Crystal record: K2PbSnI6 (P4/mmm)

This crystal was derived from Cs2PbSnI6 (P4/mmm; itself made from CsPbBr3 by substitution) by replacing Cs by K.

Method
We optimised the atoms and lattice with plane-wave PBE in our DFT code, keeping the symmetry. We then ran the hybrid HSE06@PBE (GPAW) on the result. For comparison we relaxed it with the machine-learned potential PET-MAD-S 1.6.

Computing times, on virtual CPUs of a shared Intel Xeon (Granite Rapids) server
Method | k-points | One run
PBE (our DFT code) | 4×4×2 | 68 s on 1 CPU
HSE06@PBE (GPAW) | 2×2×1 | not given
PET-MAD-S 1.6 | n/a | under 1 s on 1 CPU
One run is the wall time to compute the 10-atom cell from scratch, at fixed geometry with those k-points, plus any analysis of its bands, orbitals and charges, which differs between methods.

A machine-learned potential finds that this structure, once disturbed, distorts and gains at least 70 meV per atom. Spin-orbit coupling is left out of the properties listed below, though the crystal holds I and Pb. The formation energy's elemental references include the I2 molecule.

Structure
The crystal is tetragonal, P4/mmm (No. 123), with a = 6.325 Å, c = 12.645 Å. Its sites are Sn 1c (1/2, 1/2, 0); I 2f (0, 1/2, 0), 2h (1/2, 1/2, 0.2467), 2e (0, 1/2, 1/2); K 2g (0, 0, 0.2427); Pb 1d (1/2, 1/2, 1/2). Sn has 6 I at 3.12 to 3.16 Å; Pb has 6 I at 3.16 to 3.20 Å.

Stability
At 0 K, PBE finds it unstable, with imaginary vibration at the zone centre (down to 48i cm⁻¹).

Properties
Property | PBE | HSE06@PBE | PET-MAD-S 1.6
Band gap (eV) | 0.82 | 1.28 | n/a
Formation energy (eV/atom) | −0.984 | n/a | −1.134
Volume per atom (Å³) | 50.58 | n/a | 48.91
Highest TO phonon at Γ (cm⁻¹) | 112 | n/a | 127

In PBE the gap is direct; the valence edge is mainly I p and Sn s; the conduction edge is mainly Sn p and Pb p.